Crystal record: K3PdMnO4 (Cmcm)

The starting structure is that of K3Pd2O4 (Cmcm), with the Pd on one of its sites replaced by Mn.

Method
VASP relaxed the atoms and the lattice in PBE+U, with PBE PAW potentials (O, K_sv, Mn_pv, Pd), a 520 eV cutoff, Gaussian smearing of 0.05 eV, U = 3.9 eV on Mn d and 5×5×2 k-points along the computed cell's own vectors. r2SCAN was run once at that geometry, with no U, from the same starting spins. The spins are collinear and spin–orbit coupling is left out, so no moment has an orbital part. An atom's moment is the part within a sphere round it, so the atoms' moments needn't add up to the cell's. In a test, such moments on V to Ni lay typically 0.2 to 0.4 μB from measured ordered moments. In a test, a search of spin orders like the one below ended with antiparallel spins for three in four known antiferromagnets, and with parallel ones for seven in eight ferromagnets.

Computing times, on virtual CPUs of a shared Intel Xeon server
Method | k-points | Work | Runs | Total CPU time
PBE+U (VASP) | 5×5×2 | 1 cell of 18 atoms, relaxed | 5 | 97 min
r2SCAN (VASP) | 5×5×2 | 1 cell of 18 atoms, fixed geometry | 1 | 55 min
A total includes any relaxation, mostly from another method's geometry, and further runs for band edges, spin states, other properties or references, whose cells and meshes can differ.

The PBE+U formation energy is against the pure elements, each relaxed by the same method but with no U on Mn. It includes the fitted corrections of Wang et al. (2021) that the Materials Project uses: −0.687 eV for each O and −1.668 eV for each Mn. In a test on known compounds, such values lay typically 0.05 eV per atom from measured enthalpies, and over 0.18 in one case of ten. It doesn't show whether the crystal is stable against other compounds.

Results
Property | Method and value
Net spin moment of the 18-atom cell | PBE+U gives 0.00 μB, r2SCAN gives 0.00 μB
Formation energy | PBE+U gives −1.613 eV/atom
Volume | PBE+U gives 18.36 Å³ per atom

In PBE+U the state given has antiparallel spins that cancel, and a gap at the computed k-points. Its spins started with sizes of 5 μB on Mn. The crystal was first relaxed from a start with parallel spins, and one other pattern of signs was then tried at that geometry. That lay 4 meV per atom of Mn below the first state, so it was relaxed in its turn and is the one given. The first had parallel spins, with a net moment of 8.00 μB for this cell. So small a difference leaves the true order open. The relaxation kept the symmetry of the atoms and their starting spins. Any distortions of under 0.02 Å were then averaged out.

Structure
The crystal is orthorhombic (Cmcm). Its 18-atom cell in JSON:
{"lattice_angstrom": [[3.1354, -4.6787, 0.0], [3.1354, 4.6787, 0.0], [0.0, 0.0, 11.2617]], "species": ["O", "O", "O", "O", "O", "O", "O", "O", "K", "K", "K", "K", "K", "K", "Mn", "Mn", "Pd", "Pd"], "fractional": [[0.1347, 0.2834, 0.8752], [0.7166, 0.8653, 0.8752], [0.2834, 0.1347, 0.1248], [0.7166, 0.8653, 0.6248], [0.8653, 0.7166, 0.1248], [0.2834, 0.1347, 0.3752], [0.1347, 0.2834, 0.6248], [0.8653, 0.7166, 0.3752], [0.3506, 0.6494, 0.0615], [0.6494, 0.3506, 0.5615], [0.2996, 0.7004, 0.75], [0.6494, 0.3506, 0.9385], [0.7004, 0.2996, 0.25], [0.3506, 0.6494, 0.4385], [0.0649, 0.9351, 0.25], [0.9351, 0.0649, 0.75], [0.0, 0.0, 0.5], [0.0, 0.0, 0.0]]}

Spin moments in μB, in the same order of atoms:
PBE+U: 0.01 0.01 −0.01 0.01 −0.01 −0.01 0.01 −0.01 0.00 0.00 0.00 0.00 0.00 0.00 3.78 −3.78 0.00 0.00
r2SCAN: −0.02 −0.02 0.02 −0.02 0.02 0.02 −0.02 0.02 0.00 0.00 0.00 0.00 0.00 0.00 3.60 −3.60 0.00 0.00